Relaxed structures: GeSb2SeTe3

In a sheet of GeSb2SeTe3, one Se atom in 4 was replaced by Cl, Br or I. All runs used one cell of 28 atoms, in which the atoms and the in-plane lattice relaxed.

Cl substituting for Se in a sheet of GeSb2SeTe3, 1 in 4, relaxed in PBEsol (VASP):
28
Lattice="8.3892 -0.0136 0 -4.2064 7.2585 0 0 0 23.9635" pbc="T T F"
Te 8.346 0.006 6.619
Te 2.104 3.61 6.647
Te 4.172 -0.002 6.651
Te 6.266 3.626 6.651
Sb 6.298 1.189 8.345
Sb -0.008 4.83 8.344
Sb 2.078 1.196 8.352
Sb 4.183 4.84 8.352
Te 4.165 2.42 10.333
Te -0.01 2.405 10.38
Te -2.105 6.041 10.382
Te 2.091 6.043 10.38
Sb 4.183 0.067 12.323
Sb 2.102 3.612 12.348
Sb 6.212 3.582 12.323
Sb 4.181 7.241 12.352
Te 2.124 1.188 14.108
Te 6.269 1.206 14.123
Te 0.027 4.809 14.101
Te 4.211 4.804 14.108
Ge -0.033 2.716 16.105
Ge 1.811 5.908 16.105
Ge 4.207 2.396 16.177
Ge -2.04 6.003 16.155
Se -2.055 3.674 17.326
Se 1.972 3.687 17.328
Cl -3.83 7.036 17.278
Se -0.031 7.18 17.326

Br substituting for Se in a sheet of GeSb2SeTe3, 1 in 4, relaxed in PBEsol (VASP):
28
Lattice="8.3884 0 0 -4.1942 7.2646 0 0 0 23.9635" pbc="T T F"
Te 0 0 6.653
Te 4.194 0.018 6.673
Te 2.113 3.623 6.673
Te 6.275 3.623 6.673
Sb 2.088 1.205 8.376
Sb 6.301 1.205 8.376
Sb 0 4.843 8.361
Sb 4.194 4.854 8.376
Te 0 2.421 10.389
Te 4.194 2.422 10.354
Te -2.097 6.054 10.389
Te 2.097 6.054 10.389
Sb 0 0 12.344
Sb 4.194 0.052 12.336
Sb 2.142 3.606 12.336
Sb 6.246 3.606 12.336
Te 2.111 1.219 14.111
Te 6.277 1.219 14.111
Te 0 4.843 14.089
Te 4.194 4.827 14.111
Ge 0 2.645 16.105
Ge -1.904 5.942 16.105
Ge 1.904 5.942 16.105
Ge 4.194 2.422 16.157
Br 0 0 17.278
Se -2.024 3.674 17.318
Se 2.024 3.674 17.318
Se 0 7.18 17.318

I substituting for Se in a sheet of GeSb2SeTe3, 1 in 4, relaxed in PBEsol (VASP):
28
Lattice="8.4084 0 0 -4.2042 7.2819 0 0 0 23.9635" pbc="T T F"
Te 0 0 6.662
Te 4.204 0.019 6.679
Te 2.118 3.632 6.679
Te 6.29 3.632 6.679
Sb 2.094 1.209 8.377
Sb 6.315 1.209 8.377
Sb 0 4.855 8.362
Sb 4.204 4.864 8.377
Te 0 2.427 10.386
Te 4.204 2.427 10.35
Te -2.102 6.068 10.386
Te 2.102 6.068 10.386
Sb 0 0 12.33
Sb 4.204 0.053 12.329
Sb 2.148 3.614 12.329
Sb 6.26 3.614 12.329
Te 2.116 1.222 14.101
Te 6.292 1.222 14.101
Te 4.204 4.838 14.101
Te 0 4.855 14.059
Ge 4.204 2.427 16.135
Ge 0 2.666 16.082
Ge -1.895 5.949 16.082
Ge 1.895 5.949 16.082
Se -2.023 3.686 17.296
Se 2.023 3.686 17.296
Se 0 7.191 17.296
I 0 0 17.516
